Computed properties of PbGe2Te3 (P21/m)

This crystal was modelled from PbSn2Se3 (P21/m) by replacing Sn by Ge, then replacing Se by Te.

Method
We optimised the atoms and lattice with plane-wave PBEsol in VASP, keeping the symmetry. For comparison we relaxed it with the machine-learned potential PET-OMat-S.

Computing times, on virtual CPUs of a shared Intel Xeon server
Method | k-points | One run
PBEsol (VASP) | 4×6×3 | 3.9 min on 2 CPUs
PET-OMat-S | n/a | under 1 s on 1 CPU
One run is the wall time to compute the 12-atom cell from scratch, at fixed geometry with those k-points, plus any analysis of its bands, orbitals and charges, which differs between methods.

Structure
The crystal is monoclinic (P21/m). Its primitive cell in POSCAR format:
PbGe2Te3
1.0
7.3033 0 -0.0279
0 4.2 0
-2.4743 0 11.1662
Te Ge Pb
6 4 2
Direct
0.6194 0.75 0.1525
0.3806 0.25 0.8475
0.7217 0.75 0.492
0.2783 0.25 0.508
0.8531 0.75 0.8543
0.1469 0.25 0.1457
0.2541 0.75 0.9855
0.7459 0.25 0.0145
0.4846 0.75 0.6661
0.5154 0.25 0.3339
0.0305 0.75 0.32
0.9695 0.25 0.68

Ge has 6 Te at 2.90 to 3.16 Å.

Stability
At 0 K, PET-OMat-S finds no imaginary vibration in a supercell of 24 atoms.

Properties
Property | Method and value
Formation energy (eV/atom) | PBEsol gives −0.095, PET-OMat-S gives −0.123
Volume per atom (Å³) | PBEsol gives 28.52, PET-OMat-S gives 31.54
Bulk modulus (GPa) | PET-OMat-S gives 19

It has no band gap in PBEsol. r2SCAN in the program VASP has no result, as its relaxation didn't settle in 14 steps.